Relaxed structures from a DFT study of As on N's site in Si2ON2 (Cmc21)

They can include metastable forms and reference structures, such as a clean host or a free molecule. Learned potentials proposed many of the starting structures, and made any amorphous part.

A periodic cell (AsN31O16Si32, charge -4), relaxed in HSE06:
80
Lattice="8.8846 -5.5009 0 -8.8846 -5.5009 0 0 -5.5009 -9.712" pbc="T T T"
Si -2.896 -12.963 -9.693
Si 2.945 -12.912 -9.679
Si -1.58 -10.198 -9.672
Si 1.592 -10.166 -9.7
Si 7.45 -10.136 -9.657
Si -2.814 -7.408 -9.703
Si 2.814 -7.375 -9.659
O -4.461 -12.586 -9.504
O 4.516 -12.485 -9.517
Si -7.4 -10.082 -9.503
O -0.001 -9.892 -9.447
N -2.566 -14.472 -8.966
N 7.03 -11.705 -8.98
N 2.69 -14.401 -8.944
N -1.957 -11.715 -8.928
N 1.989 -11.658 -8.934
N -2.515 -8.949 -8.944
N 2.485 -8.92 -8.933
N -6.958 -11.675 -8.826
As 0.13 -15.132 -7.612
Si -1.561 -11.837 -7.257
Si 1.619 -11.77 -7.257
Si -2.918 -9.061 -7.254
Si 6.053 -9.141 -7.266
Si 2.879 -9.034 -7.259
Si -1.432 -6.305 -7.3
O 4.453 -9.355 -7.079
Si -6.124 -9.073 -7.149
Si 1.365 -6.321 -7.091
O 0.026 -11.964 -6.997
O -4.469 -9.388 -6.99
O -0.07 -7.193 -7.041
N -2.423 -13.121 -6.503
N 2.58 -12.932 -6.508
N -2.003 -10.34 -6.509
N 1.974 -10.27 -6.489
N -2.53 -7.56 -6.533
N 2.538 -7.579 -6.48
N 6.675 -10.48 -6.378
Si 1.647 -4.817 -5.326
Si -2.891 -7.421 -4.869
Si -1.587 -10.172 -4.849
Si 1.587 -10.148 -4.818
Si 6.103 -7.482 -4.832
Si -6.037 -7.416 -4.816
Si 2.919 -7.443 -4.828
Si -1.514 -4.757 -4.84
O 0.074 -4.552 -4.67
O -0.008 -9.848 -4.624
O 4.528 -7.252 -4.592
O -4.448 -7.096 -4.541
N -1.928 -11.689 -4.087
N 6.551 -8.952 -4.052
N -6.477 -8.91 -4.137
N -2.513 -8.943 -4.086
N 2.135 -6.144 -4.079
N 1.964 -11.639 -4.047
N 2.491 -8.93 -4.025
N -1.945 -6.234 -4.045
Si 1.652 -6.307 -2.466
Si 2.776 -3.546 -2.488
Si -2.92 -9.108 -2.408
Si -1.526 -6.385 -2.403
Si 7.309 -6.291 -2.394
Si -7.27 -6.25 -2.353
Si -2.778 -3.599 -2.412
Si 2.913 -9.09 -2.349
O 0.013 -12.025 -2.201
O -4.514 -9.305 -2.229
O 4.525 -9.344 -2.237
O 0.062 -6.661 -2.23
N 1.939 -4.808 -1.656
N -2.138 -10.388 -1.619
N -6.473 -7.584 -1.621
N -2.463 -7.609 -1.642
N 6.497 -7.619 -1.648
N 2.545 -7.549 -1.64
N -1.92 -4.875 -1.633
N 2.163 -10.367 -1.535
O 0.021 -9.742 -0.604

A periodic cell (AsN31O16Si32, charge +4), relaxed in DD-RSH-CAM:
80
Lattice="8.8846 -5.5009 0 -8.8846 -5.5009 0 0 -5.5009 -9.712" pbc="T T T"
Si -2.782 -12.923 -9.692
Si 2.88 -12.919 -9.709
Si 2.934 -7.483 -9.694
O 4.449 -12.677 -9.461
O -0.005 -9.941 -9.481
O 0.068 -15.504 -9.45
O -4.349 -12.922 -9.389
N 2.45 -14.42 -8.904
N -6.758 -11.655 -8.9
N -1.991 -11.65 -8.915
N 1.983 -11.678 -8.936
N 6.916 -11.711 -8.933
N -2.473 -8.941 -8.916
N 2.402 -8.925 -8.933
N -2.16 -14.423 -8.758
As -0.681 -14.332 -7.253
Si 1.599 -11.802 -7.286
Si -1.571 -11.697 -7.292
Si 5.814 -9.15 -7.279
Si -2.872 -9.068 -7.26
Si 2.73 -9.08 -7.285
Si -5.966 -9.019 -7.281
Si -1.536 -6.395 -7.306
Si 1.646 -6.34 -7.288
O -0.015 -12.11 -7.104
O 4.321 -9.418 -7.074
O 0.06 -6.4 -7.077
O -4.447 -9.375 -6.999
N 6.977 -10.269 -6.553
N -2.22 -13.238 -6.535
N 2.422 -13.101 -6.488
N -2.006 -10.325 -6.459
N 1.905 -10.33 -6.493
N -2.426 -7.577 -6.494
N 2.477 -7.57 -6.5
Si 1.686 -4.7 -4.865
O 0.077 -4.41 -4.91
Si -1.552 -10.184 -4.795
Si 1.578 -10.19 -4.807
Si -2.847 -7.459 -4.821
Si 2.941 -7.472 -4.85
Si 6.126 -7.481 -4.788
Si -5.992 -7.417 -4.823
O 4.551 -7.248 -4.836
Si -1.513 -4.736 -4.775
O -4.414 -7.152 -4.676
O 0.01 -9.912 -4.6
N -1.916 -11.711 -4.069
N 1.993 -11.686 -4.065
N 6.517 -8.967 -4.056
N -6.374 -8.933 -4.092
N -2.455 -8.94 -4.054
N 2.511 -8.938 -4.085
N -1.923 -6.21 -4.075
N 2.087 -6.177 -4.109
Si -2.843 -9.102 -2.399
Si 2.908 -9.084 -2.42
Si -1.516 -6.36 -2.397
Si 7.363 -6.373 -2.4
Si -7.266 -6.34 -2.398
Si 1.635 -6.331 -2.43
Si -2.837 -3.613 -2.392
Si 2.912 -3.589 -2.406
O 0.059 -6.593 -2.261
O 0.045 -12.112 -2.162
O -4.406 -9.362 -2.181
O 4.48 -9.356 -2.228
N 2.504 -7.59 -1.654
N 1.998 -4.834 -1.664
N -1.953 -10.367 -1.641
N 2.026 -10.34 -1.649
N -6.346 -7.582 -1.641
N -2.383 -7.628 -1.607
N 6.45 -7.615 -1.644
N -1.955 -4.872 -1.647
Si 7.402 -4.795 -0.034
Si -7.217 -4.706 -0.005
Si -1.567 -4.662 -0.003
Si 1.562 -4.693 -0.016
Si -2.88 -1.965 0.001

A periodic cell (AsN31O16Si32, charge +3, net moment 1 μB), relaxed in DD-RSH-CAM:
80
Lattice="8.8846 -5.5009 0 -8.8846 -5.5009 0 0 -5.5009 -9.712" pbc="T T T"
Si -2.811 -12.939 -9.667
Si -1.534 -10.208 -9.692
Si 7.295 -10.187 -9.679
Si -2.814 -7.477 -9.595
O 0.003 -15.497 -9.502
O -4.39 -12.663 -9.479
O 0.032 -9.894 -9.506
N 2.483 -14.443 -9.107
O 4.328 -12.94 -9.052
N -6.877 -11.703 -9.001
N 1.975 -11.659 -9.015
N 2.494 -8.918 -8.965
N -2.408 -14.421 -8.883
N -1.932 -11.68 -8.896
N 6.833 -11.654 -8.861
N -2.354 -8.936 -8.878
Si -5.337 -8.502 -7.871
Si 1.494 -6.659 -7.495
Si 1.566 -11.77 -7.361
Si 2.939 -9.112 -7.316
Si -1.549 -11.848 -7.237
Si -2.664 -9.109 -7.215
Si 6.062 -9.055 -7.23
Si -1.622 -6.28 -7.211
O 0.047 -12.111 -7.058
O -4.289 -9.367 -7.114
O 4.488 -9.348 -7.061
O 0.005 -6.476 -7.073
As -7.895 -9.185 -6.812
N 2.455 -13.221 -6.671
N 2.031 -10.359 -6.551
N -2.425 -13.084 -6.453
N -2.374 -7.6 -6.461
N 2.465 -7.608 -6.55
N -1.883 -10.369 -6.443
N 6.929 -10.309 -6.421
Si 1.601 -10.219 -4.875
Si -5.992 -7.489 -4.875
Si 2.855 -7.433 -4.866
Si -1.537 -10.22 -4.77
Si -2.838 -7.471 -4.81
Si 5.99 -7.421 -4.804
O -4.434 -7.219 -4.802
O 4.41 -7.116 -4.695
Si -1.67 -4.68 -4.723
Si 1.452 -4.621 -4.708
O 0.043 -9.961 -4.613
O -0.11 -4.429 -4.354
N 1.976 -11.743 -4.152
N 1.925 -6.172 -4.163
N 2.494 -8.95 -4.136
N -6.395 -8.938 -4.079
N -2 -11.695 -4.018
N -2.43 -8.945 -4.043
N 6.327 -8.913 -4.01
N -2.051 -6.188 -4.019
Si 2.86 -9.113 -2.474
Si -7.345 -6.373 -2.473
Si 1.546 -6.298 -2.488
Si -2.832 -9.087 -2.382
Si 7.28 -6.354 -2.363
Si -1.586 -6.334 -2.38
Si 2.918 -3.571 -2.425
Si -2.92 -3.586 -2.347
O -0.024 -12.174 -2.205
O -4.412 -9.342 -2.192
O 0.001 -6.585 -2.205
O 4.4 -9.382 -2.132
N 2.509 -7.544 -1.779
N 1.921 -10.352 -1.735
N -6.387 -7.576 -1.688
N 1.993 -4.825 -1.706
N -1.978 -10.356 -1.61
N -2.422 -7.606 -1.606
N 6.313 -7.569 -1.556
N -1.993 -4.835 -1.616
Si 2.741 -7.41 -0.146
Si -7.33 -4.726 -0.078
Si 1.583 -4.64 -0.061
Si 2.958 -1.95 -0.057

A periodic cell (AsN31O16Si32, charge +1, net moment 1 μB), relaxed in DD-RSH-CAM:
80
Lattice="8.8846 -5.5009 0 -8.8846 -5.5009 0 0 -5.5009 -9.712" pbc="T T T"
Si -2.808 -12.944 -9.681
Si -1.568 -10.176 -9.705
Si 7.343 -10.196 -9.698
O 0.045 -15.442 -9.475
O -4.384 -12.672 -9.48
O 4.462 -12.62 -9.523
O 0.007 -9.871 -9.518
N 2.543 -14.379 -9.067
N -6.909 -11.725 -9.045
N 1.998 -11.638 -8.984
N 2.498 -8.902 -8.952
N -2.387 -14.43 -8.913
N -1.929 -11.677 -8.927
N 6.872 -11.66 -8.927
N -2.458 -8.922 -8.928
Si 1.386 -6.67 -7.506
Si -5.873 -8.859 -7.44
Si -1.523 -11.831 -7.267
Si 1.618 -11.753 -7.314
Si -2.845 -9.105 -7.27
Si 2.954 -9.076 -7.295
Si 6.107 -9.091 -7.257
O -0.14 -7.071 -7.283
Si -1.631 -6.415 -7.283
O 0.062 -12.094 -7.066
O -4.432 -9.419 -7.088
O 4.521 -9.364 -7.061
As -7.57 -10.093 -6.698
N 2.614 -12.945 -6.568
N 2.473 -7.573 -6.557
N -2.397 -13.1 -6.493
N -1.957 -10.346 -6.501
N 1.999 -10.276 -6.54
N -2.566 -7.596 -6.487
N -1.841 -4.867 -6.477
Si 1.587 -10.153 -4.876
Si -5.999 -7.401 -4.858
Si 2.84 -7.379 -4.877
Si 5.987 -7.425 -4.854
Si -1.558 -10.209 -4.837
Si -2.885 -7.48 -4.81
Si -1.656 -4.703 -4.752
O 0.013 -9.92 -4.657
O 4.414 -7.082 -4.715
O -4.444 -7.215 -4.554
Si 1.374 -4.593 -4.499
O -0.171 -4.366 -4.171
N -1.97 -11.703 -4.075
N 1.996 -11.648 -4.117
N -2.442 -8.961 -4.065
N 2.463 -8.883 -4.116
N 6.282 -8.945 -4.094
N -2.014 -6.218 -4.053
N 1.927 -6.15 -4.07
N -6.445 -8.872 -4.049
Si 2.863 -9.043 -2.454
Si -7.283 -6.315 -2.451
Si -2.827 -9.099 -2.401
Si -1.585 -6.333 -2.392
Si 1.557 -6.31 -2.402
Si 7.343 -6.347 -2.42
Si -2.897 -3.574 -2.404
Si 2.926 -3.546 -2.413
O 0.037 -12.12 -2.233
O -4.407 -9.372 -2.204
O 4.418 -9.314 -2.177
O -0.007 -6.579 -2.175
N 1.974 -10.306 -1.707
N 6.451 -7.594 -1.651
N -6.34 -7.548 -1.691
N 2.482 -7.538 -1.707
N 1.979 -4.791 -1.681
N -1.933 -10.352 -1.645
N -2.431 -7.611 -1.629
N -2.016 -4.841 -1.642
Si 2.9 -7.364 -0.076
Si -7.27 -4.68 -0.046
Si 1.576 -4.64 -0.015
Si -2.853 -1.929 0
Si 2.947 -1.933 -0.044

A periodic cell (AsN31O16Si32), relaxed in DD-RSH-CAM:
80
Lattice="8.8846 -5.5009 0 -8.8846 -5.5009 0 0 -5.5009 -9.712" pbc="T T T"
Si -2.817 -12.967 -9.674
Si -1.569 -10.199 -9.695
Si 7.345 -10.207 -9.702
Si -2.829 -7.44 -9.705
O 0.04 -15.418 -9.601
O -4.393 -12.689 -9.488
O 4.49 -12.604 -9.549
O 0.006 -9.904 -9.514
N 2.588 -14.378 -9.08
N -6.91 -11.701 -9.02
N 2.021 -11.635 -8.979
N 2.49 -8.898 -8.957
N -2.399 -14.455 -8.902
N -1.933 -11.7 -8.918
N 6.909 -11.68 -8.92
N -2.46 -8.942 -8.923
Si -5.925 -8.922 -7.404
Si 1.405 -6.494 -7.416
Si -1.511 -11.855 -7.26
Si 1.647 -11.75 -7.309
Si -2.86 -9.128 -7.264
Si 2.921 -9.031 -7.294
Si -1.615 -6.426 -7.262
Si 6.091 -9.115 -7.243
O -0.111 -7.03 -7.217
O 0.079 -12.065 -7.071
O -4.44 -9.434 -7.085
O 4.494 -9.312 -7.068
As -7.828 -9.873 -6.784
N 2.664 -12.923 -6.578
N 2.479 -7.527 -6.555
N -2.376 -13.126 -6.484
N -1.964 -10.372 -6.497
N 1.991 -10.254 -6.541
N -2.554 -7.626 -6.485
N -1.932 -4.91 -6.45
Si 1.595 -10.142 -4.877
Si -6.005 -7.407 -4.868
Si 2.852 -7.365 -4.883
Si -1.558 -10.22 -4.836
Si -2.889 -7.497 -4.811
Si 6.01 -7.447 -4.848
O 0.014 -9.922 -4.654
O 4.437 -7.106 -4.711
Si -1.646 -4.734 -4.747
Si 1.392 -4.606 -4.631
O -4.445 -7.232 -4.543
O -0.155 -4.446 -4.17
N -1.956 -11.718 -4.073
N 2.004 -11.639 -4.122
N -2.451 -8.98 -4.062
N 6.314 -8.959 -4.078
N -6.47 -8.869 -4.058
N 2.471 -8.873 -4.117
N 1.96 -6.133 -4.079
N -2.023 -6.244 -4.04
Si 2.872 -9.03 -2.454
Si -7.271 -6.296 -2.453
Si -2.848 -9.115 -2.4
Si -1.578 -6.358 -2.39
Si 7.343 -6.353 -2.416
Si 1.567 -6.295 -2.421
Si -2.875 -3.589 -2.397
Si 2.893 -3.538 -2.425
O 0.042 -12.082 -2.237
O -4.431 -9.356 -2.22
O 4.434 -9.295 -2.184
O 0.003 -6.594 -2.182
N 2.004 -10.301 -1.704
N -6.358 -7.541 -1.685
N 2.495 -7.524 -1.71
N 1.971 -4.787 -1.677
N -1.984 -10.381 -1.638
N -2.423 -7.636 -1.62
N 6.488 -7.621 -1.64
N -2.016 -4.869 -1.632
Si 2.921 -7.364 -0.074
Si -7.256 -4.663 -0.038
Si 1.585 -4.644 -0.013
Si 2.918 -1.92 -0.03

A periodic cell (AsN31O16Si32, charge -1, net moment 1 μB), relaxed in DD-RSH-CAM:
80
Lattice="8.8846 -5.5009 0 -8.8846 -5.5009 0 0 -5.5009 -9.712" pbc="T T T"
Si 1.593 -10.141 -9.702
Si 2.889 -7.38 -9.7
O -0.001 -15.415 -9.601
O -4.411 -12.651 -9.512
O 4.487 -12.663 -9.544
O 0.008 -9.928 -9.523
N -2.468 -14.472 -8.968
N 2.51 -14.372 -9.015
N -6.928 -11.653 -8.961
N 6.891 -11.714 -9.002
N -2.462 -8.972 -8.957
N -1.93 -11.724 -8.948
N 2.046 -11.623 -8.948
N 2.442 -8.861 -8.933
Si 1.335 -6.437 -7.362
Si -1.514 -11.875 -7.289
Si 1.655 -11.756 -7.281
Si -2.878 -9.147 -7.295
Si 6.022 -9.139 -7.296
Si -5.978 -8.978 -7.335
Si 2.852 -8.986 -7.272
O -0.168 -7.016 -7.282
Si -1.687 -6.424 -7.324
O 0.08 -12.07 -7.084
O -4.453 -9.454 -7.112
O 4.421 -9.222 -7.088
As 0.916 -4.347 -6.633
N -2.374 -13.154 -6.536
N 2.654 -12.934 -6.54
N 6.759 -10.471 -6.548
N -1.969 -10.389 -6.528
N 1.974 -10.248 -6.519
N -2.567 -7.655 -6.523
N 2.402 -7.495 -6.512
Si -1.576 -10.23 -4.866
Si 1.582 -10.138 -4.854
Si 6.042 -7.505 -4.888
Si 2.86 -7.359 -4.86
Si -2.841 -7.458 -4.844
Si -5.95 -7.386 -4.841
Si -1.389 -4.723 -4.848
O -0.003 -9.937 -4.652
O 4.46 -7.176 -4.735
O -4.391 -7.149 -4.541
Si 1.41 -4.569 -4.5
N -1.962 -11.734 -4.113
N 2.027 -11.626 -4.098
N -2.463 -8.978 -4.099
N 6.417 -8.997 -4.138
N 2.442 -8.861 -4.094
N -1.888 -6.251 -4.101
N -6.376 -8.847 -4.021
N 2.03 -6.116 -4.027
O -0.033 -4.408 -3.798
Si 7.336 -6.364 -2.455
Si -2.835 -3.623 -2.477
Si -2.83 -9.094 -2.432
Si 2.891 -9.033 -2.442
Si -7.274 -6.287 -2.436
Si -1.513 -6.347 -2.436
Si 1.607 -6.291 -2.385
Si 2.923 -3.513 -2.379
O 0.038 -12.077 -2.254
O 4.46 -9.326 -2.26
O -4.403 -9.316 -2.168
O 0.052 -6.624 -2.129
N -1.977 -10.379 -1.691
N 2.008 -10.293 -1.678
N -2.403 -7.615 -1.663
N 6.475 -7.639 -1.694
N 2.522 -7.536 -1.675
N -2.004 -4.885 -1.657
N -6.381 -7.524 -1.643
N 2.033 -4.787 -1.633
Si -2.836 -7.464 -0.008
Si 2.912 -7.386 -0.028
Si -1.566 -4.723 -0.012
Si 7.306 -4.721 -0.028
Si -7.294 -4.642 -0.017
Si -2.838 -1.982 -0.044

A periodic cell (AsN31O16Si32, charge -2), relaxed in DD-RSH-CAM:
80
Lattice="8.8846 -5.5009 0 -8.8846 -5.5009 0 0 -5.5009 -9.712" pbc="T T T"
Si -2.896 -12.967 -9.666
Si -7.307 -10.163 -9.656
Si -1.612 -10.219 -9.683
Si 1.552 -10.181 -9.705
Si 2.814 -7.41 -9.651
Si 7.263 -10.238 -9.65
Si -3.017 -7.474 -9.618
O -0.029 -15.46 -9.482
O -4.479 -12.726 -9.495
O -0.024 -9.979 -9.528
N 2.461 -14.335 -9.02
N -2.489 -14.456 -8.893
N -2.009 -11.716 -8.916
N 1.994 -11.652 -8.942
N 6.796 -11.704 -8.873
N -2.453 -8.969 -8.944
N 2.388 -8.909 -8.911
N -6.892 -11.62 -8.835
O -4.229 -7.864 -7.837
Si -5.59 -8.674 -7.497
Si -1.584 -11.825 -7.251
Si 1.534 -11.841 -7.293
Si -2.959 -9.056 -7.261
Si 2.793 -9.071 -7.253
Si 5.973 -9.09 -7.236
Si -1.609 -6.36 -7.231
O -0.017 -12.199 -7.145
O 4.381 -9.321 -7.07
O -0.015 -6.501 -7.139
Si 1.579 -6.225 -7.109
N -2.472 -13.103 -6.471
N 2.373 -13.086 -6.506
As -4.706 -10.388 -6.489
N 6.818 -10.367 -6.467
N -1.787 -10.313 -6.512
N 1.907 -10.345 -6.507
N -2.265 -7.672 -6.382
N 2.397 -7.61 -6.449
Si 1.577 -4.826 -4.998
Si -6.054 -7.53 -4.866
Si 1.568 -10.251 -4.826
Si -1.553 -10.216 -4.837
Si -2.862 -7.513 -4.821
Si 2.866 -7.503 -4.809
Si 6.024 -7.476 -4.804
Si -1.607 -4.737 -4.822
O -4.463 -7.284 -4.674
O -0.015 -4.538 -4.712
O 4.442 -7.34 -4.551
O 0.016 -9.997 -4.513
N 2.001 -11.735 -4.062
N -6.548 -8.986 -4.093
N 2.453 -9.003 -4.074
N 1.99 -6.234 -4.074
N -2.012 -11.701 -4.045
N -2.425 -8.971 -4.016
N 6.461 -8.955 -4.031
N -2.074 -6.198 -4.035
Si 1.503 -6.327 -2.455
Si -2.897 -9.121 -2.388
Si 2.827 -9.102 -2.41
Si 7.274 -6.363 -2.374
Si -7.323 -6.345 -2.404
Si -1.658 -6.349 -2.394
Si -2.874 -3.576 -2.373
Si 2.803 -3.599 -2.442
O -4.493 -9.34 -2.251
O -0.071 -6.555 -2.252
O -0.017 -12.071 -2.216
O 4.414 -9.301 -2.207
N 2.289 -7.628 -1.715
N 1.953 -4.86 -1.651
N -2.038 -10.377 -1.597
N 1.982 -10.37 -1.617
N -6.475 -7.611 -1.616
N -2.493 -7.628 -1.613
N 6.477 -7.639 -1.588
N -2.058 -4.881 -1.618
O 4.369 -7.002 -0.33
Si 2.822 -7.369 -0.123

A periodic cell (AsN31O16Si32, charge -3, net moment 1 μB), relaxed in DD-RSH-CAM:
80
Lattice="8.8846 -5.5009 0 -8.8846 -5.5009 0 0 -5.5009 -9.712" pbc="T T T"
Si -7.311 -10.176 -9.667
Si -1.603 -10.232 -9.678
Si 2.842 -7.414 -9.663
Si -2.864 -12.989 -9.646
Si 7.255 -10.281 -9.628
O -0.017 -9.967 -9.562
O -0.036 -15.505 -9.459
O -4.445 -12.737 -9.489
Si -3.143 -7.505 -9.502
N 2.447 -14.321 -9.05
N 1.968 -11.65 -8.962
N -2.466 -14.476 -8.873
N -1.966 -11.741 -8.9
N -6.89 -11.648 -8.897
N -2.425 -8.999 -8.91
N 2.426 -8.926 -8.935
N 6.734 -11.715 -8.844
O -4.199 -7.818 -7.998
Si -5.558 -8.634 -7.544
Si 1.555 -11.833 -7.301
Si 2.819 -9.093 -7.27
Si -1.555 -11.87 -7.231
Si -2.899 -9.131 -7.23
Si 5.998 -9.133 -7.218
O -0.038 -6.674 -7.231
Si -1.609 -6.407 -7.226
Si 1.551 -6.269 -7.161
O 0.014 -12.241 -7.115
O 4.405 -9.385 -7.07
N 2.489 -13.002 -6.53
As -4.696 -10.372 -6.548
N -1.757 -10.364 -6.479
N 1.886 -10.33 -6.524
N 2.431 -7.64 -6.496
N 6.426 -7.638 -6.453
N 6.862 -10.4 -6.444
N -2.299 -7.702 -6.37
Si 1.527 -4.662 -5.096
Si -6.036 -7.508 -4.858
Si 2.843 -7.45 -4.854
Si -1.551 -10.255 -4.8
Si 1.566 -10.228 -4.839
Si -2.871 -7.543 -4.801
Si 6.005 -7.498 -4.789
Si -1.62 -4.757 -4.777
O -4.449 -7.263 -4.639
O 4.427 -7.312 -4.572
O 0.013 -10.004 -4.494
O -0.063 -4.553 -4.545
N 1.982 -6.156 -4.154
N 2.007 -11.703 -4.071
N 2.435 -8.962 -4.104
N -2.011 -11.74 -4.016
N -2.428 -9.003 -3.996
N 6.396 -8.985 -4.013
N -6.524 -8.912 -4.035
N -2.093 -6.231 -4.017
Si 1.502 -6.269 -2.535
Si -2.877 -9.144 -2.36
Si 2.785 -9.075 -2.437
Si -1.657 -6.357 -2.385
Si -7.327 -6.343 -2.411
Si 2.832 -3.566 -2.43
O -0.068 -6.509 -2.266
Si 7.26 -6.417 -2.332
Si -2.915 -3.583 -2.342
O -0.019 -12.115 -2.212
O -4.468 -9.336 -2.199
O 4.367 -9.302 -2.196
N 2.241 -7.598 -1.766
N 1.968 -4.839 -1.669
N -2.027 -10.409 -1.579
N 1.938 -10.344 -1.644
N -2.448 -7.656 -1.59
N -6.438 -7.579 -1.615
N -2.103 -4.906 -1.598
N 6.442 -7.668 -1.536
O 4.316 -6.971 -0.414
Si 2.777 -7.352 -0.175
Si 1.56 -4.674 -0.018

A periodic cell (AsN31O16Si32, charge -4), relaxed in DD-RSH-CAM:
80
Lattice="8.8846 -5.5009 0 -8.8846 -5.5009 0 0 -5.5009 -9.712" pbc="T T T"
Si -2.896 -12.966 -9.692
Si 2.943 -12.925 -9.681
Si -1.579 -10.203 -9.673
Si 1.601 -10.181 -9.697
Si 7.438 -10.148 -9.654
Si -2.81 -7.414 -9.702
Si 2.813 -7.391 -9.654
O 4.517 -12.548 -9.554
O -4.465 -12.642 -9.534
Si -7.397 -10.099 -9.489
O 0.005 -9.956 -9.491
N -2.54 -14.46 -8.958
N 6.988 -11.692 -8.961
N 2.673 -14.401 -8.938
N -1.99 -11.703 -8.917
N 2.023 -11.658 -8.924
N -2.468 -8.936 -8.931
N 2.458 -8.923 -8.919
N -6.934 -11.683 -8.813
As 0.159 -15.115 -7.601
Si -1.56 -11.822 -7.257
Si 1.622 -11.77 -7.256
Si 6.056 -9.122 -7.262
Si -2.897 -9.041 -7.251
Si 2.88 -9.036 -7.253
Si -1.443 -6.286 -7.293
O 4.458 -9.298 -7.106
Si -6.1 -9.066 -7.15
O -0.076 -7.144 -7.068
Si 1.367 -6.322 -7.086
O 0.026 -11.911 -7.047
O -4.449 -9.316 -7.025
N -2.399 -13.112 -6.494
N 2.548 -12.945 -6.497
N -2.018 -10.336 -6.497
N 2.009 -10.288 -6.476
N -2.501 -7.554 -6.516
N 2.501 -7.601 -6.464
N 6.665 -10.463 -6.371
Si 1.636 -4.836 -5.318
Si -2.888 -7.428 -4.862
Si -1.583 -10.18 -4.846
Si 1.597 -10.165 -4.815
Si 2.909 -7.456 -4.825
Si 6.092 -7.484 -4.832
Si -6.04 -7.433 -4.815
Si -1.521 -4.757 -4.833
O -0.001 -9.917 -4.655
O 0.064 -4.602 -4.675
O 4.517 -7.301 -4.63
O -4.449 -7.162 -4.575
N -1.97 -11.68 -4.077
N -6.5 -8.913 -4.122
N -2.474 -8.934 -4.073
N 2.144 -6.151 -4.07
N 2 -11.641 -4.035
N 2.466 -8.93 -4.013
N 6.56 -8.944 -4.045
N -1.982 -6.219 -4.033
Si 1.649 -6.3 -2.461
Si 2.781 -3.539 -2.481
Si -2.912 -9.092 -2.406
Si -1.534 -6.364 -2.401
Si 7.31 -6.281 -2.396
Si -7.272 -6.247 -2.352
Si -2.785 -3.582 -2.41
O 0.012 -11.988 -2.252
O 4.518 -9.28 -2.254
O -4.505 -9.243 -2.257
Si 2.905 -9.085 -2.345
O 0.054 -6.593 -2.25
N -2.146 -10.381 -1.619
N -6.501 -7.588 -1.609
N -2.436 -7.605 -1.631
N 2.507 -7.556 -1.63
N 6.521 -7.614 -1.638
N -1.957 -4.869 -1.624
N 1.982 -4.817 -1.643
N 2.171 -10.368 -1.534
O 0.021 -9.847 -0.576

A periodic cell (AsN31O16Si32, charge +4), relaxed in HSE06:
80
Lattice="8.8846 -5.5009 0 -8.8846 -5.5009 0 0 -5.5009 -9.712" pbc="T T T"
Si -2.783 -12.925 -9.7
Si 2.883 -12.903 -9.708
Si 2.938 -7.475 -9.696
O 0.067 -15.448 -9.402
O 4.448 -12.606 -9.421
O -0.014 -9.865 -9.442
O -4.348 -12.879 -9.348
N 6.951 -11.729 -8.95
N 2.473 -14.417 -8.908
N -6.771 -11.652 -8.906
N -1.961 -11.661 -8.93
N 1.947 -11.678 -8.95
N -2.522 -8.956 -8.934
N 2.424 -8.929 -8.944
N -2.184 -14.426 -8.781
As -0.633 -14.339 -7.282
Si 1.599 -11.804 -7.289
Si -1.581 -11.715 -7.292
Si 5.82 -9.155 -7.278
Si -2.884 -9.083 -7.265
Si 2.738 -9.082 -7.289
Si -5.973 -9.043 -7.27
Si -1.535 -6.402 -7.308
Si 1.661 -6.324 -7.279
O -0.016 -12.159 -7.075
O 4.324 -9.48 -7.053
O -4.456 -9.44 -6.96
O 0.068 -6.424 -7.039
N 6.98 -10.284 -6.562
N -2.246 -13.234 -6.541
N 2.438 -13.099 -6.495
N -1.985 -10.322 -6.469
N 1.876 -10.32 -6.5
N -2.45 -7.581 -6.509
N 2.514 -7.559 -6.512
Si 2.95 -7.459 -4.851
Si 1.699 -4.689 -4.886
O 0.085 -4.353 -4.921
Si -1.552 -10.175 -4.797
Si 1.568 -10.171 -4.806
Si -2.853 -7.452 -4.828
Si 6.134 -7.475 -4.798
Si -5.993 -7.402 -4.823
O 4.557 -7.183 -4.798
Si -1.512 -4.735 -4.792
O -4.416 -7.076 -4.656
O 0.005 -9.828 -4.569
N -1.87 -11.721 -4.083
N 1.95 -11.688 -4.076
N -2.503 -8.953 -4.07
N 6.496 -8.977 -4.071
N -6.342 -8.935 -4.102
N 2.54 -8.939 -4.094
N -1.888 -6.223 -4.092
N 2.065 -6.173 -4.121
Si -2.855 -9.114 -2.404
Si 2.915 -9.092 -2.422
Si -1.51 -6.375 -2.406
Si 7.366 -6.385 -2.402
Si -7.275 -6.345 -2.399
Si 1.632 -6.34 -2.434
Si -2.839 -3.629 -2.402
Si 2.911 -3.596 -2.406
O 4.48 -9.437 -2.197
O 0.062 -6.677 -2.232
O -4.413 -9.434 -2.135
O -8.841 -6.674 -2.112
N -1.924 -10.363 -1.656
N 1.987 -10.328 -1.659
N -6.316 -7.57 -1.654
N 2.545 -7.581 -1.665
N 6.413 -7.614 -1.661
N -1.917 -4.87 -1.663
N 1.952 -4.823 -1.68
N -2.419 -7.625 -1.627
Si 7.399 -4.792 -0.038
Si -7.214 -4.696 -0.005
Si -1.57 -4.656 -0.005
Si 1.547 -4.678 -0.019
Si -2.889 -1.961 -0.005
